Relaxed structures: YbPd2Si2

One point defect at a time was put into YbPd2Si2: Si vacancy; Yb vacancy; H interstitial. The perfect cell has 25 atoms. Its lattice was held, and the atoms relaxed.

YbPd2Si2 (I4/mmm), relaxed in r2SCAN (VASP):
{"group": "I4/mmm", "cell": {"a": 4.186, "c": 9.751}, "sites": [["Pd", "4d", 0, 0.5, 0.25], ["Si", "4e", 0, 0, 0.3795], ["Yb", "2a", 0, 0, 0]]}

YbPd2Si2 (I4/mmm), relaxed in PBEsol (VASP):
{"group": "I4/mmm", "cell": {"a": 4.152, "c": 9.73}, "sites": [["Pd", "4d", 0, 0.5, 0.25], ["Si", "4e", 0, 0, 0.3794], ["Yb", "2a", 0, 0, 0]]}

A neutral Si vacancy in YbPd2Si2 (I4/mmm), 25-atom cell, relaxed in r2SCAN (VASP):
{"group": "I4", "cell": {"a": 9.36, "c": 9.751}, "sites": [["Pd", "4b", 0, 0.5, 0.4508], ["Pd", "8c", 0.1001, 0.2025, 0.448], ["Pd", "8c", 0.1014, 0.2031, 0.954], ["Si", "2a", 0, 0, 0.5702], ["Si", "8c", 0.0991, 0.7012, 0.0789], ["Si", "8c", 0.1016, 0.699, 0.3202], ["Yb", "2a", 0, 0, 0.1991], ["Yb", "8c", 0.0982, 0.7052, 0.701]]}

A neutral Si vacancy in YbPd2Si2 (I4/mmm), 25-atom cell, relaxed in PBEsol (VASP):
{"group": "I4", "cell": {"a": 9.284, "c": 9.73}, "sites": [["Pd", "4b", 0, 0.5, 0.4507], ["Pd", "8c", 0.0999, 0.2019, 0.4489], ["Pd", "8c", 0.0999, 0.2001, 0.9516], ["Si", "2a", 0, 0, 0.5755], ["Si", "8c", 0.0992, 0.7013, 0.0787], ["Si", "8c", 0.102, 0.6992, 0.3207], ["Yb", "2a", 0, 0, 0.1992], ["Yb", "8c", 0.0987, 0.7042, 0.701]]}

A neutral Yb vacancy in YbPd2Si2 (I4/mmm), 25-atom cell, relaxed in r2SCAN (VASP):
{"group": "I4/m", "cell": {"a": 9.36, "c": 9.751}, "sites": [["Pd", "4d", 0, 0.5, 0.25], ["Pd", "16i", 0.0998, 0.2005, 0.2503], ["Si", "4e", 0, 0, 0.379], ["Si", "16i", 0.1003, 0.7018, 0.121], ["Yb", "8h", 0.1003, 0.6991, 0.5]]}

A neutral Yb vacancy in YbPd2Si2 (I4/mmm), 25-atom cell, relaxed in PBEsol (VASP):
{"group": "I4/m", "cell": {"a": 9.284, "c": 9.73}, "sites": [["Pd", "4d", 0, 0.5, 0.25], ["Pd", "16i", 0.0999, 0.2005, 0.2507], ["Si", "4e", 0, 0, 0.379], ["Si", "16i", 0.1, 0.702, 0.121], ["Yb", "8h", 0.0999, 0.6991, 0.5]]}

A neutral H interstitial in YbPd2Si2 (I4/mmm), 25-atom cell, relaxed in r2SCAN (VASP):
26
Lattice="2.0929 -6.2787 4.8755 6.2787 2.0929 -4.8755 6.2787 2.0929 4.8755" pbc="T T T"
Pd 6.264 0 -2.464
Pd 8.369 2.09 -2.478
Si 6.289 2.088 -1.227
Yb 4.176 -0.019 -0.029
Yb 8.345 0.003 -0.022
Si 6.255 -2.089 1.149
Si 6.321 2.093 1.148
Si 2.082 -2.101 1.159
Si 10.389 -2.089 1.166
Si 10.449 2.093 1.151
Pd 6.26 -4.185 2.417
Pd 4.176 -2.095 2.424
Pd 8.327 -2.095 2.433
Pd 6.266 -0.004 2.411
Pd 10.444 0.001 2.412
Pd 8.386 2.092 2.452
Si 4.174 -4.179 3.7
Si 4.162 -0.006 3.686
Si 8.356 -0.004 3.689
Si 12.547 0.008 3.676
Yb 10.458 -2.091 4.839
Yb 6.261 -2.073 4.857
H 6.765 -4.185 5.601
Pd 6.229 -4.181 7.314
Pd 8.379 -2.089 7.292
Yb 8.344 -4.189 9.722

A neutral H interstitial in YbPd2Si2 (I4/mmm), 25-atom cell, relaxed in PBEsol (VASP):
26
Lattice="2.076 -6.2281 4.865 6.2281 2.076 -4.865 6.2281 2.076 4.865" pbc="T T T"
Pd 6.214 0.004 -2.455
Pd 8.299 2.074 -2.466
Si 6.232 2.073 -1.209
Yb 4.143 -0.032 -0.027
Yb 8.282 0.003 -0.019
Si 6.208 -2.075 1.147
Si 10.369 2.077 1.148
Si 2.065 -2.082 1.159
Si 10.311 -2.075 1.166
Si 6.274 2.079 1.156
Pd 6.212 -4.151 2.415
Pd 4.143 -2.081 2.418
Pd 8.261 -2.079 2.431
Pd 6.217 -0.003 2.406
Pd 10.363 0 2.406
Pd 8.325 2.077 2.447
Si 4.145 -4.146 3.692
Si 4.131 -0.006 3.673
Si 8.29 -0.004 3.68
Si 12.448 0.007 3.665
Yb 10.377 -2.075 4.829
Yb 6.21 -2.045 4.846
H 6.649 -4.152 5.557
Pd 6.192 -4.148 7.284
Pd 8.311 -2.073 7.281
Yb 8.28 -4.156 9.7
